Relaxed structures: InSbO3

In InSbO3, every In atom was replaced by Al, Ga or Y. Each began in the structure of InSbO3, and the atoms and the lattice relaxed within its symmetry.

InSbO3 (R3m), relaxed in WC (SIESTA):
{"group": "R3m", "cell": {"a": 5.96, "c": 7.715}, "sites": [["In", "3a", 0, 0, 0.0019], ["O", "9b", 0.1849, 0.3699, 0.8872], ["Sb", "3a", 0, 0, 0.3994]]}

AlSbO3 (R3m), relaxed in WC (SIESTA):
{"group": "R3m", "cell": {"a": 5.358, "c": 6.727}, "sites": [["Al", "3a", 0, 0, 0.009], ["O", "9b", 0.1742, 0.3485, 0.8712], ["Sb", "3a", 0, 0, 0.4401]]}

GaSbO3 (R3m), unstable to distortion according to a learned potential, relaxed in r2SCAN (VASP):
{"group": "R3m", "cell": {"a": 5.572, "c": 7.06}, "sites": [["Ga", "3a", 0, 0, 0.9987], ["O", "9b", 0.1785, 0.3569, 0.8841], ["Sb", "3a", 0, 0, 0.4119]]}

GaSbO3 (R3m), unstable to distortion according to a learned potential, relaxed in WC (SIESTA):
{"group": "R3m", "cell": {"a": 5.555, "c": 7.04}, "sites": [["Ga", "3a", 0, 0, 0.0003], ["O", "9b", 0.1781, 0.3562, 0.8793], ["Sb", "3a", 0, 0, 0.4247]]}

YSbO3 (R3m), relaxed in WC (SIESTA):
{"group": "R3m", "cell": {"a": 6.179, "c": 7.906}, "sites": [["O", "9b", 0.1866, 0.3732, 0.8907], ["Sb", "3a", 0, 0, 0.3901], ["Y", "3a", 0, 0, 0.0006]]}

YSbO3 (R3m), held on the lattice of InSbO3, relaxed in r2SCAN (VASP):
{"group": "R3m", "cell": {"a": 5.967, "c": 7.699}, "sites": [["O", "9b", 0.1883, 0.3766, 0.8912], ["Sb", "3a", 0, 0, 0.3918], ["Y", "3a", 0, 0, 0.9972]]}

YSbO3 (R3m), held on the lattice of InSbO3, relaxed in PBEsol (Quantum ESPRESSO):
{"group": "R3m", "cell": {"a": 5.945, "c": 7.691}, "sites": [["O", "9b", 0.1875, 0.3751, 0.8901], ["Sb", "3a", 0, 0, 0.3939], ["Y", "3a", 0, 0, 0.9986]]}

YSbO3 (R3m), held on the lattice of InSbO3, relaxed in WC (SIESTA):
{"group": "R3m", "cell": {"a": 5.96, "c": 7.716}, "sites": [["O", "9b", 0.1868, 0.3737, 0.8881], ["Sb", "3a", 0, 0, 0.3992], ["Y", "3a", 0, 0, 0.9993]]}
